Tetragonal V6CrRu from first principles

V6CrRu was built from V6MoRu (P4/mmm) by replacing Mo by Cr.

We optimised the atoms and lattice with plane-wave r2SCAN in VASP, keeping the symmetry. We then ran the hybrid HSE06 (VASP) on the result. For comparison we relaxed it with PBEsol (VASP) and the machine-learned potential SevenNet-0.

Computing times, on virtual CPUs of a shared AMD EPYC server
Method | k-points | One run
r2SCAN (VASP) | 9×9×7 | not given
r2SCAN (GPAW) | 9×9×7 | 7.6 min on 8 CPUs
PBEsol (VASP) | 9×9×7 | not given
MS-PBEl (VASP) | 9×9×7 | not given
HSE06 (VASP) | 8×8×6 | not given
SevenNet-0 | n/a | under 1 s on 1 CPU
One run is the wall time to compute the 8-atom cell from scratch, at fixed geometry with those k-points, plus any analysis of its bands, orbitals and charges, which differs between methods. HSE06 (VASP) takes its exact exchange from every second k-point along each axis.

The properties listed below are for a state with no moment on Cr. HSE06 tends to make a metal's bands too wide and its moments too large, so a GGA is often nearer to measurement. The density of states is a broadened average over interpolated bands, and can be 20% or more from the value at the Fermi level itself.

The crystal is tetragonal (P4/mmm). Its primitive cell in JSON:
{"lattice_angstrom": [[4.1754, 0.0, 0.0], [0.0, 4.1754, 0.0], [0.0, 0.0, 5.9266]], "species": ["V", "V", "V", "V", "V", "V", "Cr", "Ru"], "fractional": [[0.0, 0.0, 0.0], [0.5, 0.5, 0.5], [0.0, 0.5, 0.2542], [0.0, 0.5, 0.7458], [0.5, 0.0, 0.2542], [0.5, 0.0, 0.7458], [0.0, 0.0, 0.5], [0.5, 0.5, 0.0]]}

Method | Formation energy (eV/atom) | Volume per atom (Å³) | Density of states at E_F (states/eV per atom)
r2SCAN | −0.161 | 12.92 | 1.03
HSE06 | n/a | n/a | 0.72
PBEsol | −0.180 | 12.63 | 1.01
SevenNet-0 | −0.188 | 13.05 | n/a

It has no band gap in r2SCAN, and the states at the Fermi level are mainly V d. It has none in HSE06 either.

At 0 K, SevenNet-0 finds it unstable against strain.